Relaxed structures: SnGeO4

In SnGeO4, every Sn atom was replaced by Si, Zr or W. Each began in the structure of SnGeO4, and the atoms and the lattice relaxed within its symmetry.

SiGeO4 (I-4m2), relaxed in PBE (VASP):
{"group": "I-4m2", "cell": {"a": 3.637, "c": 8.928}, "sites": [["Ge", "2d", 0, 0.5, 0.75], ["O", "4e", 0, 0, 0.1972], ["O", "4f", 0, 0.5, 0.5357], ["Si", "2a", 0, 0, 0]]}
